Relaxed structures: TiMoS2Se2

One point defect at a time was put into TiMoS2Se2: Mo-on-Ti antisite; Se vacancy; S-on-Se antisite. The perfect cell has 24 atoms. Its lattice was held, and the atoms relaxed.

TiMoS2Se2 (P-6m2), relaxed in r2SCAN+D3(BJ) (VASP):
{"group": "P-6m2", "cell": {"a": 3.318, "c": 12.414}, "sites": [["Mo", "1b", 0, 0, 0.5], ["S", "2g", 0, 0, 0.1206], ["Se", "2h", "1/3", "2/3", 0.3672], ["Ti", "1c", "1/3", "2/3", 0]]}

A neutral Mo-on-Ti antisite in TiMoS2Se2 (P-6m2), 24-atom cell, relaxed in r2SCAN+D3(BJ) (VASP):
{"group": "P-6m2", "cell": {"a": 6.636, "c": 12.414}, "sites": [["Mo", "1a", 0, 0, 0], ["Mo", "1d", "1/3", "2/3", 0.5], ["Mo", "3k", 0.3334, 0.1667, 0.5], ["S", "2h", "1/3", "2/3", 0.1208], ["S", "6n", 0.3277, 0.1639, 0.1206], ["Se", "2g", 0, 0, 0.3672], ["Se", "6n", 0, 0.5, 0.3671], ["Ti", "3j", 0.0003, 0.5002, 0]]}

A neutral Mo-on-Ti antisite in TiMoS2Se2 (P-6m2), 24-atom cell, relaxed in PBE+D3(BJ) (VASP):
{"group": "P-6m2", "cell": {"a": 6.584, "c": 12.056}, "sites": [["Mo", "1a", 0, 0, 0], ["Mo", "1d", "1/3", "2/3", 0.5], ["Mo", "3k", 0.3334, 0.1667, 0.5], ["S", "2h", "1/3", "2/3", 0.1254], ["S", "6n", 0.3292, 0.1646, 0.1248], ["Se", "2g", 0, 0, 0.3617], ["Se", "6n", 0.0001, 0.5001, 0.3617], ["Ti", "3j", 0.0012, 0.5006, 0]]}

A neutral Se vacancy in TiMoS2Se2 (P-6m2), 24-atom cell, relaxed in r2SCAN+D3(BJ) (VASP):
{"group": "P3m1", "cell": {"a": 6.636, "c": 12.414}, "sites": [["Mo", "1b", "1/3", "2/3", 0.4999], ["Mo", "3d", 0.3262, 0.1631, 0.499], ["S", "1b", "1/3", "2/3", 0.1212], ["S", "1b", "1/3", "2/3", 0.8799], ["S", "3d", 0.3326, 0.1663, 0.8807], ["S", "3d", 0.3339, 0.1669, 0.1219], ["Se", "1a", 0, 0, 0.6322], ["Se", "3d", 0.0015, 0.5007, 0.367], ["Se", "3d", 0.5032, 0.0064, 0.6316], ["Ti", "1a", 0, 0, 0.0038], ["Ti", "3d", 0.5001, 0.0002, 0.0002]]}

A neutral Se vacancy in TiMoS2Se2 (P-6m2), 24-atom cell, relaxed in PBE+D3(BJ) (VASP):
{"group": "P3m1", "cell": {"a": 6.584, "c": 12.056}, "sites": [["Mo", "1b", "1/3", "2/3", 0.5001], ["Mo", "3d", 0.3252, 0.1626, 0.4989], ["S", "1b", "1/3", "2/3", 0.1242], ["S", "1b", "1/3", "2/3", 0.8743], ["S", "3d", 0.3313, 0.1657, 0.8763], ["S", "3d", 0.3355, 0.1677, 0.126], ["Se", "1a", 0, 0, 0.6382], ["Se", "3d", 0.0013, 0.5007, 0.3616], ["Se", "3d", 0.5034, 0.0068, 0.6366], ["Ti", "1a", 0, 0, 0.0073], ["Ti", "3d", 0.5002, 0.0004, 0.9986]]}

A neutral S-on-Se antisite in TiMoS2Se2 (P-6m2), 24-atom cell, relaxed in r2SCAN+D3(BJ) (VASP):
{"group": "P3m1", "cell": {"a": 6.636, "c": 12.414}, "sites": [["Mo", "1b", "1/3", "2/3", 0.4981], ["Mo", "3d", 0.3296, 0.1648, 0.4983], ["S", "1a", 0, 0, 0.3786], ["S", "1b", "1/3", "2/3", 0.1206], ["S", "1b", "1/3", "2/3", 0.8796], ["S", "3d", 0.333, 0.1665, 0.88], ["S", "3d", 0.3334, 0.1667, 0.1213], ["Se", "1a", 0, 0, 0.6338], ["Se", "3d", 0.5001, 0.0002, 0.3654], ["Se", "3d", 0.5002, 0.0004, 0.6307], ["Ti", "1a", 0, 0, 0.0019], ["Ti", "3d", 0.5001, 0.0002, 0.0002]]}

A neutral S-on-Se antisite in TiMoS2Se2 (P-6m2), 24-atom cell, relaxed in PBE+D3(BJ) (VASP):
{"group": "P3m1", "cell": {"a": 6.584, "c": 12.056}, "sites": [["Mo", "1b", "1/3", "2/3", 0.498], ["Mo", "3d", 0.3297, 0.1648, 0.4981], ["S", "1a", 0, 0, 0.3741], ["S", "1b", "1/3", "2/3", 0.1246], ["S", "1b", "1/3", "2/3", 0.8753], ["S", "3d", 0.3328, 0.1664, 0.8759], ["S", "3d", 0.3335, 0.1668, 0.1254], ["Se", "1a", 0, 0, 0.6392], ["Se", "3d", 0.5001, 0.0002, 0.36], ["Se", "3d", 0.5002, 0.0003, 0.6361], ["Ti", "1a", 0, 0, 0.0024], ["Ti", "3d", 0.5001, 0.0002, 0.9999]]}
